PbVN2F2 (Pm)

PbVN2F2 was modelled from HfTiN2F2 (Pm; itself made from TiO2 by substitution) by replacing Ti by V, then replacing Hf by Pb.

The geometry is from PBEsol (420 eV cutoff) under symmetry constraints. Values from the machine-learned potential PET-OMat-S follow a separate relaxation.

Computing times, on virtual CPUs of a shared Intel Xeon (Granite Rapids) server
Method | k-points | One run
PBEsol | 8×12×8 | 2.2 min on 2 CPUs
r2SCAN | 8×12×8 | 2.7 min on 1 CPU
PET-OMat-S | n/a | under 1 s on 1 CPU
One run is the wall time to compute the 6-atom cell from scratch, at fixed geometry with those k-points, plus any analysis of its bands, orbitals and charges, which differs between methods.

A machine-learned potential finds that this structure, once disturbed, distorts and gains at least 30 meV per atom.

The crystal is monoclinic (Pm). Its primitive cell in POSCAR format:
PbVN2F2
1.0
5.1902 0 -0.026
0 3.1558 0
-0.0488 0 5.0826
N F V Pb
2 2 1 1
Direct
0.3358 0.5 0.6602
0.2305 0 0.2564
0.7772 0 0.7455
0.6717 0.5 0.3198
0.4486 0 0.5125
0.0362 0.5 0.0055

V has 3 F at 2.06 to 2.20 and 3 N at 1.71 to 1.85 Å; Pb has 3 F at 2.45 to 2.49 and 3 N at 2.26 to 2.36 Å.

Formation energy (eV/atom): PBEsol gives −0.987
Volume per atom (Å³): PBEsol gives 13.87, PET-OMat-S gives 15.38

It has no band gap in PBEsol.

At 0 K, PET-OMat-S finds it unstable, with imaginary vibration at the zone centre (down to 86i cm⁻¹).